Relaxed structures: CdP2SnS6

In a sheet of CdP2SnS6, every P atom was replaced by As, Sb or Bi. Each began in the structure of CdP2SnS6, and the atoms and the in-plane lattice relaxed within its symmetry.

A sheet of CdP2SnS6, relaxed in PBEsol (GPAW):
10
Lattice="6.3704 0 0 -3.1852 5.5169 0 0 0 16.4384" pbc="T T F"
S 1.964 0.309 6.518
S 5.121 1.546 6.518
S 2.471 3.662 6.518
P 3.185 1.839 7.082
Sn 0 3.678 8.018
Cd 0 0 8.417
P 3.185 1.839 9.323
S 4.153 0.143 9.921
S 1.232 1.849 9.921
S 4.17 3.525 9.921

A sheet of CdAs2SnS6, relaxed in PBEsol (GPAW):
10
Lattice="6.4673 0 0 -3.2337 5.6009 0 0 0 16.5712" pbc="T T F"
S 2.052 0.127 6.507
S 5.331 1.713 6.507
S 2.318 3.76 6.507
As 3.234 1.867 7.057
Cd 0 0 8.276
Sn 0 3.734 8.287
As 3.234 1.867 9.509
S 4.424 0.132 10.057
S 1.136 1.704 10.057
S 4.141 3.765 10.057

A sheet of CdSb2SnS6, relaxed in PBEsol (GPAW):
10
Lattice="6.5988 0 0 -3.2994 5.7147 0 0 0 16.7284" pbc="T T F"
S -1 1.756 6.522
S 2.278 3.971 6.522
S -1.278 5.702 6.522
Sb 3.299 1.905 6.988
Cd 0 0 8.351
Sn 0 3.81 8.366
Sb 3.299 1.905 9.739
S 0.999 1.743 10.198
S -2.289 3.978 10.198
S 1.29 5.708 10.198

A sheet of CdBi2SnS6, relaxed in PBEsol (GPAW):
10
Lattice="6.5529 0 0 -3.2764 5.675 0 0 0 16.9642" pbc="T T F"
Bi 3.276 1.892 5.871
S -1.015 1.948 7.094
S 2.097 3.822 7.094
S -1.082 5.58 7.094
Cd 0 0 8.778
Sn 0 3.783 8.805
Bi 3.276 1.892 9.219
S 0.876 1.961 10.275
S -2.016 3.936 10.275
S 1.14 5.453 10.275

A sheet of CdAs2SnS6, held on the lattice of CdP2SnS6, relaxed in PBEsol (GPAW):
10
Lattice="6.3671 0 0 -3.1835 5.5141 0 0 0 16.4384" pbc="T T F"
S 1.786 0.234 6.457
S 5.271 1.43 6.457
S 2.493 3.85 6.457
As 3.184 1.838 6.915
Sn 0 3.676 7.934
Cd 0 0 8.572
As 3.184 1.838 9.377
S 1.096 1.949 9.996
S -2.044 3.59 9.996
S 0.947 5.489 9.996
